Crystal record: Ca3NbN3 (Cmcm)

This crystal was derived from Ca3VN3 (Cmcm) by replacing V by Nb.

The geometry is from r2SCAN (our DFT code, 500 eV cutoff) under symmetry constraints. Single-point runs followed with the hybrid HSE06 (VASP).

Computing times, on virtual CPUs of a shared AMD EPYC server
Method | k-points | One run
r2SCAN (our DFT code) | 4×4×5 | 38 s on 1 CPU
TASK (GPAW) | 4×4×5 | not given
SCAN (VASP) | 4×4×5 | not given
HSE06 (VASP) | 2×2×3 | not given
PBEsol+DMFT (w2dynamics) | 8×6×6 | not given
One run is the wall time to compute the 14-atom cell from scratch, at fixed geometry with those k-points, plus any analysis of its bands, orbitals and charges, which differs between methods. DMFT's k-points and times are for primitive cells, which can have fewer atoms, and one run covers its bands and all the iterations of its loop.

For the thermal conductivity, force constants were fitted to randomly displaced supercells, with k-meshes of their own, for the phonons' Boltzmann equation with three-phonon, four-phonon and isotope scattering. The crystal is perfect, ordered and at its 0 K volume, and conduction and scattering by electrons are left out. With r2SCAN or PBEsol, half of about 90 measured crystals came within a fifth and nine in ten within a factor of 2, not counting the softest and most anharmonic, for which no value is given. Heat that tunnels between modes is added, by Wigner's formula. A learned potential lacks long-range dipole forces, and is typically 10 to 25% from DFT.

The crystal is orthorhombic (Cmcm). Its primitive cell in extended XYZ format, in Å:
14
Lattice="4.3813 -5.318 0 4.3813 5.318 0 0 0 5.127" pbc="T T T"
N 4.381 3.977 3.845
N 4.381 -3.977 1.282
N 6.162 1.251 3.845
N 2.601 -1.251 1.282
N 6.162 -1.251 1.282
N 2.601 1.251 3.845
Ca 4.381 -4.181 3.845
Ca 4.381 4.181 1.282
Ca 6.31 -1.185 3.845
Ca 2.452 1.185 1.282
Ca 6.31 1.185 1.282
Ca 2.452 -1.185 3.845
Nb 4.381 2.037 3.845
Nb 4.381 -2.037 1.282

Method | Band gap (eV) | Formation energy (eV/atom) | Volume per atom (Å³) | Mean lattice thermal conductivity at 300 K (W/(m K))
r2SCAN | 0.90 | −1.211 | 17.07 | 6.31
HSE06 | 1.19 | n/a | n/a | n/a

In r2SCAN the valence edge is mainly Nb d and Nb s; the conduction edge is mainly Ca d and Nb d. PBEsol in the program VASP disagrees on the band gap, giving 0.50 eV. rVV10 in the program Quantum ESPRESSO disagrees on the band gap, giving 0.59 eV. Dynamical mean-field theory (PBEsol+DMFT in w2dynamics; U = 3.1 eV and J = 0.48 eV on Nb d; a static U of 6 eV on N p) describes the paramagnet at 600 K. Such results depend on U and J, and a gap is typically 0.6 eV off. The paramagnet is an insulator, whose states are 61% Nb d just below the gap and 37% just above. It has a gap of about 0.7 eV and no large unscreened d moment.

At 0 K, r2SCAN finds no imaginary vibration at the zone centre.